BaSrMnVO6 (F-43m)

BaSrMnVO6 was modelled from Sr2CoNbO6 (Fm-3m) by replacing Nb by V, then replacing 50% of the Sr by Ba in an ordered pattern, then replacing Co by Mn.

Method
Quantum ESPRESSO relaxed the cell in PBEsol, with GBRV 1.5 ultrasoft PBEsol pseudopotentials, cutoffs of 50 Ry for the orbitals and 400 Ry for the density, and Gaussian smearing of 0.1 eV. A copy was also relaxed with the machine-learned potential PET-OMat-S.

Computing times, on virtual CPUs of a shared Intel Xeon server
Method | k-points | One run
PBEsol (Quantum ESPRESSO) | 7×7×7 | 2.1 min on 8 CPUs
TM (VASP) | 7×7×7 | not given
PET-OMat-S | n/a | under 1 s on 1 CPU
PBEsol+DMFT (w2dynamics) | 14×14×14 | not given
One run is the wall time to compute the 10-atom cell from scratch, at fixed geometry with those k-points, plus any analysis of its bands, orbitals and charges, which differs between methods. DMFT's k-points and times are for primitive cells, which can have fewer atoms, and one run covers its bands and all the iterations of its loop.

A machine-learned potential finds that this structure, once disturbed, distorts and gains at least 27 meV per atom. PBEsol often misses the gap of magnetic compounds like this one. The formation energy's elemental references include antiferromagnetic fcc Mn. The density of states is a broadened average over interpolated bands, and can be 20% or more from the value at the Fermi level itself. The spins were started parallel, and another order may lie lower.

Structure
The crystal is cubic (F-43m). Its primitive cell in extended XYZ format, in Å:
10
Lattice="0 3.8402 3.8402 3.8402 0 3.8402 3.8402 3.8402 0" pbc="T T T"
O 1.923 3.84 3.84
O 5.758 3.84 3.84
O 3.84 1.923 3.84
O 3.84 5.758 3.84
O 3.84 3.84 1.923
O 3.84 3.84 5.758
Mn 0 0 0
Ba 1.92 1.92 1.92
Sr 5.76 5.76 5.76
V 3.84 3.84 3.84

Properties
Method | Formation energy (eV/atom) | Spin moment per atom (μB) | Volume per atom (Å³) | Density of states at E_F (states/eV per atom)
PBEsol | −2.592 | 0.21 | 11.33 | 0.23
PET-OMat-S | n/a | n/a | 12.49 | n/a

It has no band gap in PBEsol, and the states at the Fermi level are mainly V d and Mn d. r2SCAN in the program GPAW has no result, as it didn't converge within the allowed steps. The hybrid HSE06 in the program VASP has no result, as it failed a test of convergence. Dynamical mean-field theory (PBEsol+DMFT in w2dynamics; U = 6.8 eV and J = 0.76 eV on Mn d; U = 5.8 eV and J = 0.64 eV on V d; a static U of 8 eV on O p) describes the paramagnet at 600 K. Such results depend on U and J, and some true Mott insulators stay metals. The paramagnet is a bad metal, in which d electrons of Mn and V scatter too strongly to form quasiparticles, so it has no mass enhancement. It has unscreened d moments of up to 2.9 μB.

Stability
At 0 K, PET-OMat-S finds it unstable, with imaginary vibration at the zone centre (down to 586i cm⁻¹).